Relaxed structures: NbSiSe

In NbSiSe, every Nb atom was replaced by V, Sb or W. Each began in the structure of NbSiSe, and the atoms and the lattice relaxed within its symmetry.

NbSiSe (P4/nmm), relaxed in r2SCAN+rVV10 (VASP):
{"group": "P4/nmm", "origin": 2, "cell": {"a": 3.428, "c": 9.416}, "sites": [["Nb", "2c", 0.25, 0.25, 0.7882], ["Se", "2c", 0.25, 0.25, 0.3414], ["Si", "2a", 0.25, 0.75, 0]]}

NbSiSe (P4/nmm), relaxed in LDA (SIESTA):
{"group": "P4/nmm", "origin": 2, "cell": {"a": 3.408, "c": 9.003}, "sites": [["Nb", "2c", 0.25, 0.25, 0.78], ["Se", "2c", 0.25, 0.25, 0.3541], ["Si", "2a", 0.25, 0.75, 0]]}

VSiSe (P4/nmm), relaxed in rev-vdW-DF2 (VASP):
{"group": "P4/nmm", "origin": 2, "cell": {"a": 3.345, "c": 8.887}, "sites": [["Se", "2c", 0.25, 0.25, 0.3384], ["Si", "2a", 0.25, 0.75, 0], ["V", "2c", 0.25, 0.25, 0.7886]]}

VSiSe (P4/nmm), relaxed in LDA (SIESTA):
{"group": "P4/nmm", "origin": 2, "cell": {"a": 3.314, "c": 8.546}, "sites": [["Se", "2c", 0.25, 0.25, 0.3473], ["Si", "2a", 0.25, 0.75, 0], ["V", "2c", 0.25, 0.25, 0.7823]]}

SbSiSe (P4/nmm), relaxed in r2SCAN+rVV10 (VASP):
{"group": "P4/nmm", "origin": 2, "cell": {"a": 3.639, "c": 10.172}, "sites": [["Sb", "2c", 0.25, 0.25, 0.7586], ["Se", "2c", 0.25, 0.25, 0.3654], ["Si", "2a", 0.25, 0.75, 0]]}

SbSiSe (P4/nmm), relaxed in rev-vdW-DF2 (VASP):
{"group": "P4/nmm", "origin": 2, "cell": {"a": 3.658, "c": 10.141}, "sites": [["Sb", "2c", 0.25, 0.25, 0.7543], ["Se", "2c", 0.25, 0.25, 0.373], ["Si", "2a", 0.25, 0.75, 0]]}

SbSiSe (P4/nmm), relaxed in LDA (SIESTA):
{"group": "P4/nmm", "origin": 2, "cell": {"a": 3.652, "c": 9.655}, "sites": [["Sb", "2c", 0.25, 0.25, 0.7528], ["Se", "2c", 0.25, 0.25, 0.3824], ["Si", "2a", 0.25, 0.75, 0]]}

WSiSe (P4/nmm), relaxed in rev-vdW-DF2 (VASP):
{"group": "P4/nmm", "origin": 2, "cell": {"a": 3.35, "c": 9.3}, "sites": [["Se", "2c", 0.25, 0.25, 0.3474], ["Si", "2a", 0.25, 0.75, 0], ["W", "2c", 0.25, 0.25, 0.7958]]}

WSiSe (P4/nmm), relaxed in LDA (SIESTA):
{"group": "P4/nmm", "origin": 2, "cell": {"a": 3.317, "c": 9.126}, "sites": [["Se", "2c", 0.25, 0.25, 0.3524], ["Si", "2a", 0.25, 0.75, 0], ["W", "2c", 0.25, 0.25, 0.7937]]}

VSiSe (P4/nmm), held on the lattice of NbSiSe, relaxed in r2SCAN+rVV10 (VASP):
{"group": "P4/nmm", "origin": 2, "cell": {"a": 3.428, "c": 9.416}, "sites": [["Se", "2c", 0.25, 0.25, 0.3146], ["Si", "2a", 0.25, 0.75, 0], ["V", "2c", 0.25, 0.25, 0.8029]]}

VSiSe (P4/nmm), held on the lattice of NbSiSe, relaxed in rev-vdW-DF2 (VASP):
{"group": "P4/nmm", "origin": 2, "cell": {"a": 3.434, "c": 9.344}, "sites": [["Se", "2c", 0.25, 0.25, 0.3187], ["Si", "2a", 0.25, 0.75, 0], ["V", "2c", 0.25, 0.25, 0.8]]}

VSiSe (P4/nmm), held on the lattice of NbSiSe, relaxed in LDA (SIESTA):
{"group": "P4/nmm", "origin": 2, "cell": {"a": 3.408, "c": 9.005}, "sites": [["Se", "2c", 0.25, 0.25, 0.327], ["Si", "2a", 0.25, 0.75, 0], ["V", "2c", 0.25, 0.25, 0.7945]]}
